Relaxed structures: MgSe

In MgSe, every Mg atom was replaced by Ca, Zn or Cd. Each began in the structure of MgSe, and the atoms and the lattice relaxed within its symmetry.

CaSe (P63/mmc), relaxed in LDA (Quantum ESPRESSO):
{"group": "P6_3/mmc", "cell": {"a": 4.897, "c": 5.732}, "sites": [["Ca", "2d", "1/3", "2/3", 0.75], ["Se", "2c", "1/3", "2/3", 0.25]]}
